Relaxed structures: GdMnRuGe2

In GdMnRuGe2, every Ge atom was replaced by Si, Ga, Sn or Pb. Each began in the structure of GdMnRuGe2, and the atoms and the lattice relaxed within its symmetry.

GdMnRuSi2 (I-4m2), held on the lattice of GdMnRuGe2, spin-polarized, relaxed in PBEsol (VASP):
{"group": "I-4m2", "cell": {"a": 4.007, "c": 10.581}, "sites": [["Gd", "2a", 0, 0, 0], ["Mn", "2c", 0, 0.5, 0.25], ["Ru", "2d", 0, 0.5, 0.75], ["Si", "4e", 0, 0, 0.3771]]}
